Relaxed structures: BaSrTi2O6

Biaxial strain was applied to BaSrTi2O6 in the (110) plane. Positive strain is tensile. The atoms and the rest of the lattice relaxed, so that the only stress is the imposed one.

BaSrTi2O6 (P4/mmm), -1% biaxial strain in the (110) plane, relaxed in PBE (VASP):
{"group": "Cmmm", "cell": {"a": 5.584, "b": 5.673, "c": 7.892}, "sites": [["Ba", "2a", 0, 0, 0], ["O", "2b", 0, 0.5, 0], ["O", "2c", 0, 0.5, 0.5], ["O", "8m", 0.25, 0.25, 0.2586], ["Sr", "2d", 0, 0, 0.5], ["Ti", "4l", 0, 0.5, 0.255]]}

BaSrTi2O6 (P4/mmm), -2% biaxial strain in the (110) plane, relaxed in PBE (VASP):
{"group": "Cmmm", "cell": {"a": 5.527, "b": 5.708, "c": 7.813}, "sites": [["Ba", "2a", 0, 0, 0], ["O", "2b", 0, 0.5, 0], ["O", "2c", 0, 0.5, 0.5], ["O", "8m", 0.25, 0.25, 0.2586], ["Sr", "2d", 0, 0, 0.5], ["Ti", "4l", 0, 0.5, 0.2547]]}

BaSrTi2O6 (P4/mmm), -3% biaxial strain in the (110) plane, relaxed in PBE (VASP):
{"group": "Cmmm", "cell": {"a": 5.471, "b": 5.743, "c": 7.733}, "sites": [["Ba", "2a", 0, 0, 0], ["O", "2b", 0, 0.5, 0], ["O", "2c", 0, 0.5, 0.5], ["O", "8m", 0.25, 0.25, 0.2587], ["Sr", "2d", 0, 0, 0.5], ["Ti", "4l", 0, 0.5, 0.2545]]}

BaSrTi2O6 (P4/mmm), -3% biaxial strain in the (110) plane, other dimensions held, relaxed in PBE (VASP):
{"group": "Cmmm", "cell": {"a": 5.471, "b": 5.64, "c": 7.733}, "sites": [["Ba", "2a", 0, 0, 0], ["O", "2b", 0, 0.5, 0], ["O", "2c", 0, 0.5, 0.5], ["O", "8m", 0.25, 0.25, 0.2587], ["Sr", "2d", 0, 0, 0.5], ["Ti", "4l", 0, 0.5, 0.2545]]}
